Relaxed structures: MgCdSn2O6

Biaxial strain was applied to MgCdSn2O6 in the (0001) plane. Positive strain is tensile. The atoms and the rest of the lattice relaxed, so that the only stress is the imposed one.

MgCdSn2O6 (R3), +1% biaxial strain in the (0001) plane, relaxed in PBE (VASP):
{"group": "R3", "cell": {"a": 5.51, "c": 14.527}, "sites": [["Cd", "3a", 0, 0, 0.6283], ["Mg", "3a", 0, 0, 0.3582], ["O", "9b", 0.0231, 0.3548, 0.4233], ["O", "9b", 0.0677, 0.7079, 0.9159], ["Sn", "3a", 0, 0, 0.1488], ["Sn", "3a", 0, 0, 0.8471]]}

MgCdSn2O6 (R3), +2% biaxial strain in the (0001) plane, relaxed in PBE (VASP):
{"group": "R3", "cell": {"a": 5.564, "c": 14.414}, "sites": [["Cd", "3a", 0, 0, 0.627], ["Mg", "3a", 0, 0, 0.359], ["O", "9b", 0.0229, 0.3555, 0.4234], ["O", "9b", 0.0673, 0.7074, 0.9159], ["Sn", "3a", 0, 0, 0.1486], ["Sn", "3a", 0, 0, 0.8474]]}

MgCdSn2O6 (R3), +3% biaxial strain in the (0001) plane, relaxed in PBE (VASP):
{"group": "R3", "cell": {"a": 5.619, "c": 14.305}, "sites": [["Cd", "3a", 0, 0, 0.6257], ["Mg", "3a", 0, 0, 0.3599], ["O", "9b", 0.0001, 0.3106, 0.7569], ["O", "9b", 0.0668, 0.7068, 0.9159], ["Sn", "3a", 0, 0, 0.1484], ["Sn", "3a", 0, 0, 0.8477]]}

MgCdSn2O6 (R3), +3% biaxial strain in the (0001) plane, other dimensions held, relaxed in PBE (VASP):
{"group": "R3", "cell": {"a": 5.619, "c": 14.646}, "sites": [["Cd", "3a", 0, 0, 0.6276], ["Mg", "3a", 0, 0, 0.3597], ["O", "9b", 0.0015, 0.3112, 0.7572], ["O", "9b", 0.0662, 0.7068, 0.9148], ["Sn", "3a", 0, 0, 0.1497], ["Sn", "3a", 0, 0, 0.8468]]}
